Relaxed structures: MoS3

One point defect at a time was put into MoS3: Mo-on-S antisite (3-fold site); Mo-on-S antisite (2-fold site); Mo vacancy. The perfect cell has 32 atoms. Its lattice was held, and the atoms relaxed.

A neutral Mo-on-S antisite (3-fold site) in MoS3 (Imma), 32-atom cell, relaxed in PBEsol (VASP):
32
Lattice="-0.0262 -5.4557 6.7746 -0.0262 5.4557 6.7746 -8.0376 -5.4557 -0.0311" pbc="T T T"
S -7.151 -5.464 2.421
S -3.061 -2.728 2.485
S -6.08 -2.898 4.009
Mo -4.066 -4.114 4.134
S -2.183 0.276 4.2
Mo -0.029 1.334 4.198
S -3.36 -2.441 5.763
S -0.87 2.757 5.805
S -7.163 -5.456 5.857
S -4.941 -5.456 5.865
S -6.486 0 5.859
Mo -3.749 0 5.87
S -0.871 -2.757 5.957
S -3.361 2.441 5.981
S -2.018 -5.838 7.435
Mo -7.984 -1.33 7.425
Mo -4.079 -6.798 7.603
S -6.21 -2.852 7.612
Mo -0.042 -1.334 7.571
S -2.196 -0.276 7.552
S -6.094 -8.013 7.713
Mo -4.289 -1.682 7.83
S -5.045 -0.031 9.243
S -7.177 -5.448 9.293
S -5.045 -5.425 9.261
S -2.942 -2.728 9.26
S -0.844 -2.728 9.269
S -0.927 2.728 9.268
Mo -4.3 -3.773 10.68
S -6.223 -2.604 10.883
Mo -7.998 -4.126 11.057
S -2.032 0.382 11.094

A neutral Mo-on-S antisite (2-fold site) in MoS3 (Imma), 32-atom cell, relaxed in PBEsol (VASP):
{"group": "Fmm2", "cell": {"a": 13.549, "b": 16.075, "c": 10.911}, "sites": [["Mo", "4a", 0, 0, 0.8141], ["Mo", "8c", 0, 0.1221, 0.6804], ["Mo", "8c", 0, 0.1258, 0.2018], ["Mo", "16e", 0.2428, 0.1244, 0.9412], ["S", "4a", 0, 0, 0.3057], ["S", "8b", 0.25, 0.25, 0.0335], ["S", "8c", 0, 0.2437, 0.0813], ["S", "8d", 0.19, 0, 0.8242], ["S", "16e", 0.1212, 0.1813, 0.8154], ["S", "16e", 0.1238, 0.0653, 0.5517], ["S", "16e", 0.125, 0.0663, 0.0765], ["S", "16e", 0.1299, 0.1834, 0.3148]]}

A neutral Mo vacancy in MoS3 (Imma), 32-atom cell, relaxed in PBEsol (VASP):
{"group": "C2/m", "cell": {"a": 10.911, "b": 13.549, "c": 9.714, "beta": 124.17}, "sites": [["Mo", "2a", 0, 0, 0], ["Mo", "4e", 0.25, 0.25, 0], ["Mo", "4h", 0, 0.2491, 0.5], ["Mo", "4i", 0.2469, 0.5, 0.4906], ["S", "4i", 0.2286, 0, 0.2547], ["S", "4i", 0.2315, 0, 0.7204], ["S", "8j", 0.0589, 0.3731, 0.3695], ["S", "8j", 0.0633, 0.1264, 0.8829], ["S", "8j", 0.065, 0.1248, 0.3829], ["S", "8j", 0.067, 0.3769, 0.8857], ["S", "8j", 0.2305, 0.2483, 0.7497]]}
